Relaxed structures: Ga4TeSe3

In Ga4TeSe3, one Ga atom in 16 (site 2 of 4) was replaced by Al, Zn or Hg. All runs used one cell of 32 atoms, in which the atoms and the lattice relaxed.

Ga4TeSe3 (P3m1), relaxed in PBE+D3(BJ) (GPAW):
{"group": "P3m1", "cell": {"a": 3.865, "c": 16.028}, "sites": [["Ga", "1a", 0, 0, 0.4279], ["Ga", "1a", 0, 0, 0.5811], ["Ga", "1b", "1/3", "2/3", 0.0683], ["Ga", "1b", "1/3", "2/3", 0.9158], ["Se", "1a", 0, 0, 0.8443], ["Se", "1c", "2/3", "1/3", 0.3563], ["Se", "1c", "2/3", "1/3", 0.6522], ["Te", "1a", 0, 0, 0.1541]]}

Al substituting for Ga (site 2 of 4) in Ga4TeSe3 (P3m1), 1 in 16, relaxed in PBE+D3(BJ) (GPAW):
{"group": "P3m1", "cell": {"a": 7.726, "c": 16.053}, "sites": [["Al", "1a", 0, 0, 0.927], ["Ga", "1a", 0, 0, 0.0819], ["Ga", "1b", "1/3", "2/3", 0.4191], ["Ga", "1b", "1/3", "2/3", 0.572], ["Ga", "3d", 0.0009, 0.5004, 0.9329], ["Ga", "3d", 0.3331, 0.1666, 0.5718], ["Ga", "3d", 0.3332, 0.1666, 0.4189], ["Ga", "3d", 0.5007, 0.0014, 0.0854], ["Se", "1b", "1/3", "2/3", 0.1557], ["Se", "1c", "2/3", "1/3", 0.3481], ["Se", "1c", "2/3", "1/3", 0.6431], ["Se", "3d", 0.1666, 0.3333, 0.6435], ["Se", "3d", 0.1667, 0.3335, 0.3479], ["Se", "3d", 0.3322, 0.1661, 0.1562], ["Te", "1b", "1/3", "2/3", 0.8465], ["Te", "3d", 0.3356, 0.1678, 0.8455]]}

Zn substituting for Ga (site 2 of 4) in Ga4TeSe3 (P3m1), 1 in 16, relaxed in PBE+D3(BJ) (GPAW):
{"group": "P3m1", "cell": {"a": 7.709, "c": 15.914}, "sites": [["Ga", "1a", 0, 0, 0.0804], ["Ga", "1b", "1/3", "2/3", 0.4184], ["Ga", "1b", "1/3", "2/3", 0.5729], ["Ga", "3d", 0.3334, 0.1667, 0.4183], ["Ga", "3d", 0.3338, 0.1669, 0.5727], ["Ga", "3d", 0.5024, 0.0049, 0.0858], ["Ga", "3d", 0.5033, 0.0066, 0.9315], ["Se", "1b", "1/3", "2/3", 0.1541], ["Se", "1c", "2/3", "1/3", 0.3467], ["Se", "1c", "2/3", "1/3", 0.6449], ["Se", "3d", 0.1666, 0.3332, 0.6448], ["Se", "3d", 0.1667, 0.3334, 0.3467], ["Se", "3d", 0.3323, 0.1662, 0.1581], ["Te", "1b", "1/3", "2/3", 0.8481], ["Te", "3d", 0.3312, 0.1656, 0.8435], ["Zn", "1a", 0, 0, 0.9305]]}

Hg substituting for Ga (site 2 of 4) in Ga4TeSe3 (P3m1), 1 in 16, spin-polarized, relaxed in PBE+D3(BJ) (GPAW):
{"group": "P3m1", "cell": {"a": 7.662, "c": 16.326}, "sites": [["Ga", "1a", 0, 0, 0.0988], ["Ga", "1b", "1/3", "2/3", 0.4189], ["Ga", "1b", "1/3", "2/3", 0.5695], ["Ga", "3d", 0.332, 0.166, 0.419], ["Ga", "3d", 0.3321, 0.1661, 0.5692], ["Ga", "3d", 0.5039, 0.0078, 0.0833], ["Ga", "3d", 0.506, 0.012, 0.932], ["Hg", "1a", 0, 0, 0.9479], ["Se", "1b", "1/3", "2/3", 0.1487], ["Se", "1c", "2/3", "1/3", 0.3496], ["Se", "1c", "2/3", "1/3", 0.6392], ["Se", "3d", 0.1669, 0.3337, 0.6411], ["Se", "3d", 0.1669, 0.3337, 0.3476], ["Se", "3d", 0.3423, 0.1711, 0.1614], ["Te", "1b", "1/3", "2/3", 0.8523], ["Te", "3d", 0.3391, 0.1695, 0.8381]]}
